Crystal record: TiSnPtSe6 (P312)

The starting structure is that of SnSe2 (P-3m1), with 1/3 of the Sn replaced by Ti and 1/3 of the Sn replaced by Pt in one ordered arrangement.

Structure relaxed by r2SCAN+rVV10 in our DFT code. Also run on that structure: the hybrid HSE06 (VASP) and the hybrid HISS+SOC (our DFT code). Relaxed separately: rVV10 (our DFT code).

Computing times, on virtual CPUs of a shared AMD EPYC server
Method | k-points | One run
r2SCAN+rVV10 (our DFT code) | 5×5×4 | 66 s on 1 CPU
r2SCAN+rVV10 (VASP) | 5×5×4 | not given
rVV10 (our DFT code) | 5×5×4 | 47 s on 1 CPU
r2SCAN (GPAW) | 5×5×4 | not given
HSE06 (VASP) | 3×3×3 | not given
HISS+SOC (our DFT code) | 3×3×3 | 6.8 min on 4 CPUs
PBEsol+DMFT (w2dynamics) | 6×6×6 | not given
One run is the wall time to compute the 9-atom cell from scratch, at fixed geometry with those k-points, plus any analysis of its bands, orbitals and charges, which differs between methods. Semilocal runs correct the energies, forces and stresses of HSE06 (VASP) and HISS+SOC (our DFT code) for a coarse k-mesh, and a single run's time leaves them out. DMFT's k-points and times are for primitive cells, which can have fewer atoms, and one run covers its bands and all the iterations of its loop.

HISS is a doubly range-separated hybrid on PBE, with exact exchange only at middle range. The HSE06 k-mesh is coarse, which can put its gap about 0.05 eV off.

Property | r2SCAN+rVV10 | HSE06 | rVV10 | HISS+SOC
Band gap (eV) | 0.38 | 0.86 | 0.00 | 0.96
Formation energy (eV/atom) | −0.663 | n/a | −0.512 | n/a
Volume per atom (Å³) | 24.22 | n/a | 24.54 | n/a
Harmonic-mean electron mass (m_e) | n/a | 0.770 | n/a | 0.704
Harmonic-mean hole mass (m_e) | 0.59 | 0.56 | n/a | 0.41
Highest TO phonon at Γ (cm⁻¹) | n/a | n/a | 212 | n/a

In r2SCAN+rVV10 the gap is indirect; the valence edge is mainly Se p; the conduction edge is mainly Ti d. Dynamical mean-field theory (PBEsol+DMFT in w2dynamics; U = 3.7 eV and J = 0.57 eV on Ti d; a static U of 3 eV on Se p) describes the paramagnet at 600 K. Such results depend on U and J, and a gap is typically 0.6 eV off. The paramagnet is an insulator, whose states are 3% Ti d just below the gap and 69% just above. It has a gap of about 0.3 eV and no large unscreened d moment.

At 0 K, rVV10 finds it unstable, with imaginary vibration at the zone centre (down to 66i cm⁻¹).

The crystal is trigonal (P312). Its primitive cell in fractional coordinates:
a, b, c = 6.396, 6.396, 6.153 Å; α, β, γ = 90°, 90°, 120°
Ti 0.6667 0.3333 0
Se 0.3258 0.3119 0.7584
Se 0.9861 0.3119 0.2416
Se 0.9861 0.6742 0.7584
Se 0.6881 0.6742 0.2416
Se 0.6881 0.0139 0.7584
Se 0.3258 0.0139 0.2416
Sn 0.3333 0.6667 0
Pt 0 0 0

Ti has 6 Se at 2.59 Å; Sn has 6 Se at 2.69 Å; Pt has 6 Se at 2.52 Å.